Relaxed structures: RhIn2

Films of RhIn2 with (10-10) faces were cut to different thicknesses. Each has the bulk's composition, and bare surfaces. The in-plane lattice was held at the bulk's, and all atoms relaxed.

RhIn2 (P-62m), relaxed in PBEsol:
{"group": "P-62m", "cell": {"a": 7.379, "c": 3.58}, "sites": [["In", "3f", 0, 0.3918, 0], ["In", "3g", 0, 0.7295, 0.5], ["Rh", "1a", 0, 0, 0], ["Rh", "2d", "1/3", "2/3", 0.5]]}

The (10-10) surface of RhIn2 (P-62m), 6.4 Å film, relaxed in r2SCAN:
9
Lattice="3.6331 0 0 0 7.3988 0 0 0 18.0075" pbc="T T F"
In 0 1.916 6.448
In 1.817 4.709 7.045
Rh 1.817 0.023 7.109
In 1.817 1.949 9.004
Rh 0 3.926 9.004
In 0 6.724 9.004
Rh 1.817 0.023 10.898
In 1.817 4.709 10.963
In 0 1.916 11.56

The (10-10) surface of RhIn2 (P-62m), 6.4 Å film, relaxed in PBEsol:
9
Lattice="3.5799 0 0 0 7.3788 0 0 0 18.0075" pbc="T T F"
In 0 1.938 6.463
In 1.79 4.703 7.049
Rh 1.79 0.02 7.095
In 1.79 1.915 9.004
Rh 0 3.9 9.004
In 0 6.688 9.004
Rh 1.79 0.02 10.912
In 1.79 4.703 10.958
In 0 1.938 11.545

The (10-10) surface of RhIn2 (P-62m), 12.8 Å film, relaxed in r2SCAN:
18
Lattice="3.6331 0 0 0 7.3988 0 0 0 24.3978" pbc="T T F"
In 0 1.6 6.567
In 1.817 4.67 6.599
Rh 1.817 7.198 7.398
Rh 0 3.989 8.467
In 1.817 1.984 9.046
In 0 6.764 9.299
In 1.817 4.657 10.454
Rh 1.817 0.171 11.289
In 0 2.261 11.701
In 0 5.96 12.697
Rh 1.817 3.871 13.109
In 1.817 0.957 13.944
In 0 3.064 15.099
In 1.817 5.684 15.352
Rh 0 0.289 15.931
Rh 1.817 3.499 17
In 1.817 0.971 17.799
In 0 5.299 17.83

The (10-10) surface of RhIn2 (P-62m), 12.8 Å film, relaxed in PBEsol:
18
Lattice="3.5799 0 0 0 7.3788 0 0 0 24.3978" pbc="T T F"
In 0 1.684 6.556
In 1.79 4.648 6.649
Rh 1.79 7.207 7.322
Rh 0 3.951 8.534
In 1.79 1.937 9.065
In 0 6.725 9.247
In 1.79 4.655 10.498
Rh 1.79 0.143 11.269
In 0 2.254 11.672
In 0 5.943 12.726
Rh 1.79 3.833 13.129
In 1.79 0.965 13.899
In 0 3.036 15.151
In 1.79 5.626 15.333
Rh 0 0.261 15.864
Rh 1.79 3.518 17.076
In 1.79 0.959 17.749
In 0 5.374 17.842

The (10-10) surface of RhIn2 (P-62m), 19.2 Å film, relaxed in r2SCAN:
27
Lattice="3.6331 0 0 0 7.3988 0 0 0 30.788" pbc="T T F"
In 0 1.554 6.452
In 1.817 4.51 6.775
Rh 1.817 7.139 7.304
Rh 0 3.926 8.739
In 1.817 1.916 8.973
In 0 6.719 9.217
In 1.817 4.752 10.63
Rh 1.817 0.147 11.178
In 0 2.346 11.508
In 0 6.015 12.862
Rh 1.817 3.782 13.192
In 1.817 1.078 13.713
Rh 0 0.021 15.394
In 0 2.968 15.394
In 1.817 5.429 15.394
In 1.817 1.078 17.075
Rh 1.817 3.782 17.596
In 0 6.015 17.926
In 0 2.346 19.28
Rh 1.817 0.147 19.61
In 1.817 4.752 20.158
In 0 6.719 21.571
In 1.817 1.916 21.815
Rh 0 3.926 22.049
Rh 1.817 7.139 23.484
In 1.817 4.51 24.013
In 0 1.554 24.336

The (10-10) surface of RhIn2 (P-62m), 19.2 Å film, relaxed in PBEsol:
27
Lattice="3.5799 0 0 0 7.3788 0 0 0 30.788" pbc="T T F"
In 0 1.727 6.514
In 1.79 4.595 6.882
Rh 1.79 7.228 7.235
Rh 0 3.849 8.794
In 1.79 1.85 9.041
In 0 6.657 9.157
In 1.79 4.722 10.65
Rh 1.79 0.092 11.187
In 0 2.305 11.529
In 0 5.972 12.869
Rh 1.79 3.748 13.207
In 1.79 1.051 13.708
Rh 0 0.002 15.394
In 0 2.938 15.394
In 1.79 5.391 15.394
In 1.79 1.051 17.08
Rh 1.79 3.748 17.581
In 0 5.972 17.919
In 0 2.305 19.259
Rh 1.79 0.092 19.601
In 1.79 4.722 20.138
In 0 6.657 21.631
In 1.79 1.85 21.748
Rh 0 3.849 21.994
Rh 1.79 7.228 23.553
In 1.79 4.595 23.906
In 0 1.727 24.274
